Crystal record: NbRu3B (Pm-3m)

This crystal was derived from HfRh3B (Pm-3m) by replacing Rh by Ru, then replacing Hf by Nb.

How was it computed?
We optimised the atoms and lattice with plane-wave r2SCAN in our DFT code, keeping the symmetry. For comparison we relaxed it with the hybrid HSE06 (our DFT code) and PBEsol (our DFT code).

Computing times, on virtual CPUs of a shared AMD EPYC server
Method | k-points | One run
r2SCAN (our DFT code) | 9×9×9 | 19 s on 1 CPU
r2SCAN (VASP) | 9×9×9 | not given
PBEsol (our DFT code) | 9×9×9 | 11 s on 1 CPU
mBEEF (VASP) | 9×9×9 | not given
MS2 (GPAW) | 9×9×9 | not given
HSE06 (our DFT code) | 7×7×7 | 34 s on 2 CPUs
HISS+SOC (our DFT code) | 7×7×7 | 68 s on 8 CPUs
RPA@r2SCAN (VASP) | n/a | not given
PBEsol+DMFT (w2dynamics) | 16×16×16 | not given
One run is the wall time to compute the 5-atom cell from scratch, at fixed geometry with those k-points, plus any analysis of its bands, orbitals and charges, which differs between methods. The RPA's time for a cell covers about twenty starts of its program, on the primitive cell and several k-meshes, which count as one run. DMFT's k-points and times are for primitive cells, which can have fewer atoms, and one run covers its bands and all the iterations of its loop.

HSE06 tends to make a metal's bands too wide and its moments too large, so a GGA is often nearer to measurement. The density of states is a broadened average over interpolated bands, and can be 20% or more from the value at the Fermi level itself.

Where are the atoms?
The crystal is cubic (Pm-3m). Its primitive cell in POSCAR format:
NbRu3B
1.0
4.0482 0 0
0 4.0482 0
0 0 4.0482
B Ru Nb
1 3 1
Direct
0.5 0.5 0.5
0 0.5 0.5
0.5 0 0.5
0.5 0.5 0
0 0 0

What does the calculation predict?
Formation energy (eV/atom): r2SCAN gives −0.295, HSE06 gives −0.416, PBEsol gives −0.258
Volume per atom (Å³): r2SCAN gives 13.27, HSE06 gives 13.02, PBEsol gives 13.09
Bulk modulus (GPa): HSE06 gives 302, PBEsol gives 288
Density of states at E_F (states/eV per atom): r2SCAN gives 0.29, HSE06 gives 0.21, PBEsol gives 0.30
Shear modulus (GPa): HSE06 gives 196, PBEsol gives 183
Debye temperature from elasticity (K): HSE06 gives 609, PBEsol gives 590

It has no band gap in r2SCAN, and the states at the Fermi level are mainly Ru d. It has none in HSE06 or HISS+SOC either. The machine-learned potential SevenNet-l3i5 disagrees on the shear modulus, giving 65 GPa. Dynamical mean-field theory (PBEsol+DMFT in w2dynamics; U = 3 eV and J = 0.48 eV on Nb d; U = 4.7 eV and J = 0.62 eV on Ru d) describes the paramagnet at 600 K. Such results depend on U and J. The paramagnet is a Fermi liquid. It has a mass enhancement of 1.2 and no large unscreened d moment.

What is known of its stability?
At 0 K, r2SCAN finds no imaginary vibration at the zone centre, though the machine-learned potential SevenNet-l3i5 finds it unstable, with imaginary vibration at the zone centre (down to 64i cm⁻¹). The RPA's numerical error is about 5 meV per atom in a crystal with a clear gap and 15 in one without, or at times three times that, so it doesn't resolve smaller differences. In RPA@r2SCAN (VASP), at the r2SCAN geometry, this crystal's formation energy from the elements is −0.265 eV/atom.